Relaxed structures: MgNi2P2

Films of MgNi2P2 with (100) faces were cut to different thicknesses. Each has the bulk's composition, and bare surfaces. Indices refer to the conventional cell of the ordered crystal (I4/mmm). The in-plane lattice was held at the bulk's, and all atoms relaxed.

MgNi2P2 (I4/mmm), relaxed in PBEsol:
{"group": "I4/mmm", "cell": {"a": 3.82, "c": 8.929}, "sites": [["Mg", "2a", 0, 0, 0], ["Ni", "4d", 0, 0.5, 0.25], ["P", "4e", 0, 0, 0.3783]]}

The (100) surface of MgNi2P2 (I4/mmm), 5.7 Å film, relaxed in r2SCAN:
15
Lattice="8.9994 0 0 0 3.8157 0 0 0 16.8237" pbc="T T F"
P 1.098 1.908 6.37
P 7.901 1.908 6.37
Mg 4.5 1.908 6.619
Ni 2.095 0 6.709
Ni 6.905 0 6.709
Mg 0 0 8.412
P 3.394 0 8.412
P 5.605 0 8.412
Ni 2.273 1.908 8.412
Ni 6.727 1.908 8.412
Ni 2.095 0 10.115
Ni 6.905 0 10.115
Mg 4.5 1.908 10.205
P 1.098 1.908 10.453
P 7.901 1.908 10.453

The (100) surface of MgNi2P2 (I4/mmm), 5.7 Å film, relaxed in PBEsol:
15
Lattice="8.9292 0 0 0 3.8196 0 0 0 16.8237" pbc="T T F"
P 1.102 1.91 6.361
P 7.828 1.91 6.361
Mg 4.465 1.91 6.597
Ni 2.085 0 6.701
Ni 6.844 0 6.701
Mg 0 0 8.412
P 3.362 0 8.412
P 5.567 0 8.412
Ni 2.242 1.91 8.412
Ni 6.688 1.91 8.412
Ni 2.085 0 10.123
Ni 6.844 0 10.123
Mg 4.465 1.91 10.227
P 1.102 1.91 10.463
P 7.828 1.91 10.463

The (100) surface of MgNi2P2 (I4/mmm), 7.6 Å film, relaxed in r2SCAN:
20
Lattice="8.9994 0 0 0 3.8157 0 0 0 18.7356" pbc="T T F"
P 1.11 1.908 6.362
P 7.889 1.908 6.362
Ni 2.113 0 6.702
Ni 6.887 0 6.702
Mg 4.5 1.908 6.713
Mg 0 0 8.282
P 3.402 0 8.429
P 5.597 0 8.429
Ni 2.243 1.908 8.398
Ni 6.756 1.908 8.398
Ni 2.256 0 10.337
Ni 6.743 0 10.337
P 1.098 1.908 10.307
P 7.902 1.908 10.307
Mg 4.5 1.908 10.454
Mg 0 0 12.023
Ni 2.387 1.908 12.033
Ni 6.612 1.908 12.033
P 3.39 0 12.374
P 5.61 0 12.374

The (100) surface of MgNi2P2 (I4/mmm), 7.6 Å film, relaxed in PBEsol:
20
Lattice="8.9292 0 0 0 3.8196 0 0 0 18.7356" pbc="T T F"
P 1.114 1.91 6.354
P 7.815 1.91 6.354
Ni 2.107 0 6.692
Ni 6.822 0 6.692
Mg 4.465 1.91 6.679
Mg 0 0 8.29
P 3.369 0 8.433
P 5.56 0 8.433
Ni 2.224 1.91 8.393
Ni 6.705 1.91 8.393
Ni 2.241 0 10.342
Ni 6.689 0 10.342
P 1.096 1.91 10.303
P 7.834 1.91 10.303
Mg 4.465 1.91 10.445
Ni 2.358 1.91 12.044
Ni 6.572 1.91 12.044
Mg 0 0 12.057
P 3.35 0 12.381
P 5.579 0 12.381

The (100) surface of MgNi2P2 (I4/mmm), 9.6 Å film, relaxed in r2SCAN:
25
Lattice="8.9994 0 0 0 3.8157 0 0 0 20.6475" pbc="T T F"
P 1.107 1.908 6.365
P 7.892 1.908 6.365
Ni 2.105 0 6.706
Ni 6.894 0 6.706
Mg 4.5 1.908 6.679
Mg 0 0 8.339
P 3.396 0 8.438
P 5.604 0 8.438
Ni 2.272 1.908 8.378
Ni 6.727 1.908 8.378
Ni 2.246 0 10.324
Ni 6.754 0 10.324
P 1.08 1.908 10.324
Mg 4.5 1.908 10.324
P 7.92 1.908 10.324
P 3.396 0 12.21
P 5.604 0 12.21
Mg 0 0 12.308
Ni 2.272 1.908 12.269
Ni 6.727 1.908 12.269
Ni 2.105 0 13.942
Ni 6.894 0 13.942
Mg 4.5 1.908 13.968
P 1.107 1.908 14.283
P 7.892 1.908 14.283

The (100) surface of MgNi2P2 (I4/mmm), 9.6 Å film, relaxed in PBEsol:
25
Lattice="8.9292 0 0 0 3.8196 0 0 0 20.6475" pbc="T T F"
P 1.111 1.91 6.355
P 7.819 1.91 6.355
Mg 4.465 1.91 6.649
Ni 2.099 0 6.695
Ni 6.83 0 6.695
Mg 0 0 8.34
P 3.363 0 8.438
P 5.566 0 8.438
Ni 2.245 1.91 8.379
Ni 6.684 1.91 8.379
Ni 2.225 0 10.324
Ni 6.704 0 10.324
P 1.08 1.91 10.324
Mg 4.465 1.91 10.324
P 7.85 1.91 10.324
P 3.363 0 12.21
P 5.566 0 12.21
Mg 0 0 12.308
Ni 2.245 1.91 12.269
Ni 6.684 1.91 12.269
Ni 2.099 0 13.953
Ni 6.83 0 13.953
Mg 4.465 1.91 13.999
P 1.111 1.91 14.292
P 7.819 1.91 14.292

The (100) surface of MgNi2P2 (I4/mmm), 11.5 Å film, relaxed in r2SCAN:
30
Lattice="8.9994 0 0 0 3.8157 0 0 0 22.5593" pbc="T T F"
P 1.102 1.908 6.381
P 7.898 1.908 6.381
Ni 2.097 0 6.723
Ni 6.902 0 6.723
Mg 4.5 1.908 6.7
Mg 0 0 8.339
P 3.403 0 8.435
P 5.597 0 8.435
Ni 2.265 1.908 8.405
Ni 6.735 1.908 8.405
Ni 2.243 0 10.308
Ni 6.757 0 10.308
P 1.082 1.908 10.336
P 7.917 1.908 10.336
Mg 4.5 1.908 10.376
Mg 0 0 12.183
P 3.417 0 12.224
P 5.582 0 12.224
Ni 2.257 1.908 12.252
Ni 6.742 1.908 12.252
P 1.097 1.908 14.124
P 7.902 1.908 14.124
Ni 2.235 0 14.154
Ni 6.764 0 14.154
Mg 4.5 1.908 14.221
Ni 2.403 1.908 15.836
Ni 6.597 1.908 15.836
Mg 0 0 15.859
P 3.398 0 16.178
P 5.602 0 16.178

The (100) surface of MgNi2P2 (I4/mmm), 11.5 Å film, relaxed in PBEsol:
30
Lattice="8.9292 0 0 0 3.8196 0 0 0 22.5593" pbc="T T F"
P 1.106 1.91 6.369
P 7.823 1.91 6.369
Ni 2.091 0 6.71
Ni 6.838 0 6.71
Mg 4.465 1.91 6.667
Mg 0 0 8.34
P 3.37 0 8.434
P 5.559 0 8.434
Ni 2.238 1.91 8.403
Ni 6.691 1.91 8.403
Ni 2.223 0 10.308
Ni 6.706 0 10.308
P 1.082 1.91 10.335
P 7.847 1.91 10.335
Mg 4.465 1.91 10.367
Mg 0 0 12.193
P 3.382 0 12.224
P 5.547 0 12.224
Ni 2.241 1.91 12.251
Ni 6.688 1.91 12.251
P 1.095 1.91 14.125
P 7.834 1.91 14.125
Ni 2.226 0 14.156
Ni 6.703 0 14.156
Mg 4.465 1.91 14.22
Ni 2.374 1.91 15.85
Ni 6.555 1.91 15.85
Mg 0 0 15.892
P 3.359 0 16.19
P 5.571 0 16.19
